Relaxed structures: Cr2Te3

In Cr2Te3, every Cr atom was replaced by Ti, V or Fe. Each began in the structure of Cr2Te3, and the atoms and the lattice relaxed within its symmetry.

Cr2Te3 (P-31c), spin-polarized, relaxed in PBEsol (VASP):
{"group": "P-31c", "cell": {"a": 6.762, "c": 11.952}, "sites": [["Cr", "2b", 0, 0, 0], ["Cr", "2c", "1/3", "2/3", 0.25], ["Cr", "4f", "1/3", "2/3", 0.5055], ["Te", "12i", 0.0007, 0.3309, 0.3751]]}

Ti2Te3 (P-31c), relaxed in PBEsol (VASP):
{"group": "P-31c", "cell": {"a": 6.637, "c": 12.501}, "sites": [["Te", "12i", 0.0152, 0.3357, 0.8671], ["Ti", "2b", 0, 0, 0], ["Ti", "2c", "1/3", "2/3", 0.25], ["Ti", "4f", "1/3", "2/3", 0.0096]]}

Ti2Te3 (P-31c), held on the lattice of Cr2Te3, relaxed in PBEsol (VASP):
{"group": "P-31c", "cell": {"a": 6.762, "c": 11.951}, "sites": [["Te", "12i", 0.0153, 0.3353, 0.8657], ["Ti", "2b", 0, 0, 0], ["Ti", "2c", "1/3", "2/3", 0.25], ["Ti", "4f", "1/3", "2/3", 0.0089]]}
